Monoclinic Ga3AlAs3Sb from first principles

The starting structure is that of GaAs (F-43m), with 1/4 of the Ga replaced by Al and 1/4 of the As replaced by Sb in one ordered arrangement.

VASP relaxed the cell in PBEsol, with PBE PAW potentials (Al, Ga_d, As, Sb), a 450 eV cutoff, Gaussian smearing of 0.02 eV. That geometry also served for the hybrid HSE06@PBE (GPAW). A copy was also relaxed with the machine-learned potential MACE-MPA-0.

Computing times, on virtual CPUs of a shared server
Method | k-points | One run
PBEsol (VASP) | 7×7×4 | not given
HSE06@PBE (GPAW) | 4×4×2 | 3.3 min on 2 CPUs
MACE-MPA-0 | n/a | under 1 s on 1 CPU
One run is the wall time to compute the 8-atom cell from scratch, at fixed geometry with those k-points, plus any analysis of its bands, orbitals and charges, which differs between methods.

The crystal is monoclinic (Cm). Its primitive cell in POSCAR format:
Ga3AlAs3Sb
1.0
-2.0452 -6.7739 0.0003
2.0452 -6.7739 0.0003
0 1.2399 6.9688
Al Ga As Sb
1 3 3 1
Direct
0.2524 0.2524 0.7491
0.002 0.002 0.9873
0.5056 0.5056 0.5169
0.7399 0.7399 0.2468
0.1858 0.1858 0.0565
0.6896 0.6896 0.5674
0.438 0.438 0.8135
0.9367 0.9367 0.3125

Al has 4 As at 2.48 to 2.50 Å.

Property | Method and value
Band gap (eV) | PBEsol gives 0.33, HSE06@PBE gives 1.07
Formation energy (eV/atom) | PBEsol gives −0.274, MACE-MPA-0 gives −0.317
Volume per atom (Å³) | PBEsol gives 24.14, MACE-MPA-0 gives 24.97
Bulk modulus (GPa) | MACE-MPA-0 gives 59
Harmonic-mean electron mass (m_e) | PBEsol gives 0.041
Harmonic-mean hole mass (m_e) | PBEsol gives 0.08

In PBEsol the gap is direct; the valence edge is mainly Sb p and As p; the conduction edge is mainly Ga s and As s. Local-orbital PBE+D4 in the program CP2K has no result, as it failed a test of convergence.

At 0 K, MACE-MPA-0 finds no imaginary vibration in a supercell of 64 atoms.